Relaxed structures: CaMgIn

One point defect at a time was put into CaMgIn: Ca-on-Mg antisite; In vacancy (next to 3 Ca and 6 Mg); Mg-on-In antisite (next to 3 Ca and 6 Mg). The perfect cell has 27 atoms. Its lattice was held, and the atoms relaxed.

CaMgIn (P31m), relaxed in r2SCAN:
{"group": "P31m", "cell": {"a": 8.041, "c": 4.407}, "sites": [["Ca", "3c", 0, 0.5866, 0.0001], ["In", "1a", 0, 0, 0.9999], ["In", "2b", "1/3", "2/3", 0.5], ["Mg", "3c", 0, 0.2486, 0.4999]]}

CaMgIn (P31m), relaxed in PBEsol:
{"group": "P31m", "cell": {"a": 7.977, "c": 4.357}, "sites": [["Ca", "3c", 0, 0.5873, 0.0001], ["In", "1a", 0, 0, 0], ["In", "2b", "1/3", "2/3", 0.5], ["Mg", "3c", 0, 0.2513, 0.4999]]}

A neutral Ca-on-Mg antisite in CaMgIn (P31m), 27-atom cell, relaxed in r2SCAN:
27
Lattice="8.0408 0 4.4065 -4.0204 6.9636 4.4065 -4.0204 -6.9636 4.4065" pbc="T T T"
In 0.087 0 0.109
Mg 0.986 -1.775 2.261
Mg 0.986 1.775 2.261
Ca -1.707 -2.872 4.414
In -0.112 0 4.391
Ca 3.223 0 4.402
Ca -1.707 2.872 4.414
Mg 1 -1.745 6.542
Mg 6.013 0 6.509
Mg 1 1.745 6.542
In -0.038 -4.581 6.609
In -4.031 -2.294 6.648
In 4.009 -2.338 6.565
In -4.031 2.294 6.648
In 4.009 2.338 6.565
In -0.038 4.581 6.609
Mg -2.015 0 6.707
In 0.146 0 8.729
Ca 2.376 -4.012 8.84
Ca -1.654 -2.874 8.776
Ca -4.766 0 8.843
Ca 3.413 0 8.789
Ca -1.654 2.874 8.776
Ca 2.376 4.012 8.84
Mg 1.057 -1.709 11.027
Ca -1.942 0 11.027
Mg 1.057 1.709 11.027

A neutral Ca-on-Mg antisite in CaMgIn (P31m), 27-atom cell, relaxed in PBEsol:
27
Lattice="7.9774 0 4.3567 -3.9887 6.9086 4.3567 -3.9887 -6.9086 4.3567" pbc="T T T"
In 0.084 0 0.114
Mg 0.985 -1.776 2.241
Mg 0.985 1.776 2.241
In -0.115 0 4.34
Ca 3.195 0 4.347
Ca -1.695 -2.847 4.364
Ca -1.695 2.847 4.364
Mg 5.943 0 6.436
In -0.034 -4.548 6.532
In 3.979 -2.319 6.49
Mg 1.004 -1.743 6.461
Mg 1.004 1.743 6.461
In 3.979 2.319 6.49
In -0.034 4.548 6.532
In -3.999 -2.277 6.576
Mg -2.013 0 6.63
In -3.999 2.277 6.576
In 0.146 0 8.626
Ca 2.36 -3.985 8.739
Ca -1.634 -2.842 8.678
Ca -4.732 0 8.745
Ca 3.382 0 8.692
Ca -1.634 2.842 8.678
Ca 2.36 3.985 8.739
Mg 1.044 -1.707 10.904
Ca -1.929 0 10.904
Mg 1.044 1.707 10.904

A neutral In vacancy (next to 3 Ca and 6 Mg) in CaMgIn (P31m), 27-atom cell, relaxed in r2SCAN:
{"group": "R3m", "cell": {"a": 13.927, "c": 13.22}, "sites": [["Ca", "9b", 0.1928, 0.3857, 0.6652], ["Ca", "9b", 0.1963, 0.3925, 0.3347], ["Ca", "9b", 0.1974, 0.3948, 0], ["In", "3a", 0, 0, 0.3302], ["In", "3a", 0, 0, 0.6697], ["In", "18c", 0.0013, 0.334, 0.8332], ["Mg", "9b", 0.0815, 0.1631, 0.4993], ["Mg", "9b", 0.0818, 0.1637, 0.8369], ["Mg", "9b", 0.0822, 0.1644, 0.1641]]}

A neutral In vacancy (next to 3 Ca and 6 Mg) in CaMgIn (P31m), 27-atom cell, relaxed in PBEsol:
{"group": "R3m", "cell": {"a": 13.817, "c": 13.07}, "sites": [["Ca", "9b", 0.1915, 0.383, 0.6659], ["Ca", "9b", 0.1962, 0.3924, 0.3347], ["Ca", "9b", 0.198, 0.3959, 0.9992], ["In", "3a", 0, 0, 0.3288], ["In", "3a", 0, 0, 0.6707], ["In", "18c", 0.0009, 0.334, 0.8333], ["Mg", "9b", 0.0815, 0.1631, 0.8408], ["Mg", "9b", 0.0817, 0.1634, 0.499], ["Mg", "9b", 0.0822, 0.1643, 0.1606]]}

A neutral Mg-on-In antisite (next to 3 Ca and 6 Mg) in CaMgIn (P31m), 27-atom cell, relaxed in r2SCAN:
{"group": "R3m", "cell": {"a": 13.927, "c": 13.22}, "sites": [["Ca", "9b", 0.1932, 0.3865, 0.6657], ["Ca", "9b", 0.1949, 0.3899, 0.9995], ["Ca", "9b", 0.1965, 0.3931, 0.3346], ["In", "3a", 0, 0, 0.3318], ["In", "3a", 0, 0, 0.6671], ["In", "18c", 0.0007, 0.3337, 0.1666], ["Mg", "3a", 0, 0, 0.0012], ["Mg", "9b", 0.0826, 0.1651, 0.4985], ["Mg", "9b", 0.0842, 0.1685, 0.8312], ["Mg", "9b", 0.0848, 0.1696, 0.1706]]}

A neutral Mg-on-In antisite (next to 3 Ca and 6 Mg) in CaMgIn (P31m), 27-atom cell, relaxed in PBEsol:
{"group": "R3m", "cell": {"a": 13.817, "c": 13.07}, "sites": [["Ca", "9b", 0.1933, 0.3867, 0.6658], ["Ca", "9b", 0.1953, 0.3906, 0.9994], ["Ca", "9b", 0.1967, 0.3935, 0.3346], ["In", "3a", 0, 0, 0.3316], ["In", "3a", 0, 0, 0.667], ["In", "18c", 0.0007, 0.3338, 0.1666], ["Mg", "3a", 0, 0, 0.0014], ["Mg", "9b", 0.0831, 0.1662, 0.4985], ["Mg", "9b", 0.0847, 0.1694, 0.8313], ["Mg", "9b", 0.0854, 0.1708, 0.1706]]}
